Relaxed structures: WO3

Biaxial strain was applied to WO3 in the (001) plane. Positive strain is tensile. The atoms and the rest of the lattice relaxed, so that the only stress is the imposed one.

WO3 (Pm-3m), +0.8% biaxial strain in the (001) plane, relaxed in r2SCAN (VASP):
{"group": "P4/mmm", "cell": {"a": 3.838, "c": 3.803}, "sites": [["O", "1b", 0, 0, 0.5], ["O", "2f", 0, 0.5, 0], ["W", "1a", 0, 0, 0]]}

WO3 (Pm-3m), +0.8% biaxial strain in the (001) plane, relaxed in PBEsol (VASP):
{"group": "P4/mmm", "cell": {"a": 3.839, "c": 3.804}, "sites": [["O", "1b", 0, 0, 0.5], ["O", "2f", 0, 0.5, 0], ["W", "1a", 0, 0, 0]]}

WO3 (Pm-3m), +1.6% biaxial strain in the (001) plane, relaxed in r2SCAN (VASP):
{"group": "P4/mmm", "cell": {"a": 3.869, "c": 3.799}, "sites": [["O", "1b", 0, 0, 0.5], ["O", "2f", 0, 0.5, 0], ["W", "1a", 0, 0, 0]]}

WO3 (Pm-3m), +1.6% biaxial strain in the (001) plane, relaxed in PBEsol (VASP):
{"group": "P4/mmm", "cell": {"a": 3.869, "c": 3.8}, "sites": [["O", "1b", 0, 0, 0.5], ["O", "2f", 0, 0.5, 0], ["W", "1a", 0, 0, 0]]}

WO3 (Pm-3m), +2.4% biaxial strain in the (001) plane, relaxed in r2SCAN (VASP):
{"group": "P4/mmm", "cell": {"a": 3.899, "c": 3.794}, "sites": [["O", "1b", 0, 0, 0.5], ["O", "2f", 0, 0.5, 0], ["W", "1a", 0, 0, 0]]}

WO3 (Pm-3m), +2.4% biaxial strain in the (001) plane, relaxed in PBEsol (VASP):
{"group": "P4/mmm", "cell": {"a": 3.9, "c": 3.796}, "sites": [["O", "1b", 0, 0, 0.5], ["O", "2f", 0, 0.5, 0], ["W", "1a", 0, 0, 0]]}

WO3 (Pm-3m), +2.4% biaxial strain in the (001) plane, relaxed in LDA (ABINIT):
{"group": "P4/mmm", "cell": {"a": 3.86, "c": 3.757}, "sites": [["O", "1b", 0, 0, 0.5], ["O", "2f", 0, 0.5, 0], ["W", "1a", 0, 0, 0]]}

WO3 (Pm-3m), +2.4% biaxial strain in the (001) plane, other dimensions held, relaxed in r2SCAN (VASP):
{"group": "P4/mmm", "cell": {"a": 3.899, "c": 3.808}, "sites": [["O", "1b", 0, 0, 0.5], ["O", "2f", 0, 0.5, 0], ["W", "1a", 0, 0, 0]]}

WO3 (Pm-3m), +2.4% biaxial strain in the (001) plane, other dimensions held, relaxed in PBEsol (VASP):
{"group": "P4/mmm", "cell": {"a": 3.9, "c": 3.808}, "sites": [["O", "1b", 0, 0, 0.5], ["O", "2f", 0, 0.5, 0], ["W", "1a", 0, 0, 0]]}
